Crystal record: AuPd2NiSn2 (P3m1)

The starting structure is that of Pd3AuSn2 (P-3m1), with 1/3 of the Pd replaced by Ni in one ordered arrangement.

Method
r2SCAN: meta-GGA DFT (our DFT code), gave the structure
HSE06: hybrid DFT (our DFT code), relaxed for itself
PBEsol: plane-wave DFT (our DFT code), relaxed for itself
PET-OMat-S: machine-learned potential, relaxed for itself

Computing times, on virtual CPUs of a shared AMD EPYC server
Method | k-points | One run
r2SCAN (our DFT code) | 9×9×6 | 77 s on 1 CPU
r2SCAN (VASP) | 9×9×6 | not given
PBEsol (our DFT code) | 9×9×6 | 52 s on 1 CPU
r2SCAN (our DFT code, second run) | 9×9×6 | 57 s on 1 CPU
rMS-RPBEl (VASP) | 9×9×6 | not given
HSE06 (our DFT code) | 7×7×5 | 80 s on 4 CPUs
PET-OMat-S | n/a | under 1 s on 1 CPU
PBEsol+DMFT (w2dynamics) | 10×10×8 | not given
One run is the wall time to compute the 6-atom cell from scratch, at fixed geometry with those k-points, plus any analysis of its bands, orbitals and charges, which differs between methods. DMFT's k-points and times are for primitive cells, which can have fewer atoms, and one run covers its bands and all the iterations of its loop.

The properties listed below are for a state with no moment on Ni. HSE06 tends to make a metal's bands too wide and its moments too large, so a GGA is often nearer to measurement. The density of states is a broadened average over interpolated bands, and can be 20% or more from the value at the Fermi level itself.

Properties
Property | r2SCAN | HSE06 | PBEsol | PET-OMat-S
Formation energy (eV/atom) | −0.265 | −0.428 | −0.339 | −0.300
Volume per atom (Å³) | 16.56 | 16.41 | 16.23 | 17.06
Bulk modulus (GPa) | n/a | 145 | 151 | 123
Density of states at E_F (states/eV per atom) | 0.34 | 0.24 | 0.38 | n/a
Shear modulus (GPa) | n/a | 27 | n/a | 20
Debye temperature from elasticity (K) | n/a | 201 | n/a | 172
Highest phonon at Γ (cm⁻¹) | n/a | 198 | 208 | 189

It has no band gap in r2SCAN. It has none in HSE06 either. Dynamical mean-field theory (PBEsol+DMFT in w2dynamics; U = 8.5 eV and J = 0.93 eV on Ni d; U = 5.1 eV and J = 0.7 eV on Pd d) describes the paramagnet at 600 K. Such results depend on U and J. The paramagnet is a Fermi liquid. It has a mass enhancement of 1.2 and no large unscreened d moment.

Stability
At 0 K, PBEsol finds no imaginary vibration at the zone centre, though PET-OMat-S finds a vibration that is very soft or unstable.

Structure
{"space_group": "P3m1 (No. 156)", "abc_angstrom": [4.473, 4.473, 5.734], "angles": [90, 90, 120], "sites": [["Ni", "1a", 0, 0, 0.2616], ["Pd", "1c", 0.6667, 0.3333, 0.7229], ["Pd", "1b", 0.3333, 0.6667, 0.0015], ["Sn", "1c", 0.6667, 0.3333, 0.2289], ["Sn", "1a", 0, 0, 0.7948], ["Au", "1b", 0.3333, 0.6667, 0.4904]]}